Relaxed structures: CaCd

In CaCd, every Ca atom was replaced by Ag or Gd. Each began in the structure of CaCd, and the atoms and the lattice relaxed within its symmetry.

GdCd (Pm-3m), held on the lattice of CaCd, spin-polarized, relaxed in PBEsol (VASP):
{"group": "Pm-3m", "cell": {"a": 3.773}, "sites": [["Cd", "1a", 0, 0, 0], ["Gd", "1b", 0.5, 0.5, 0.5]]}
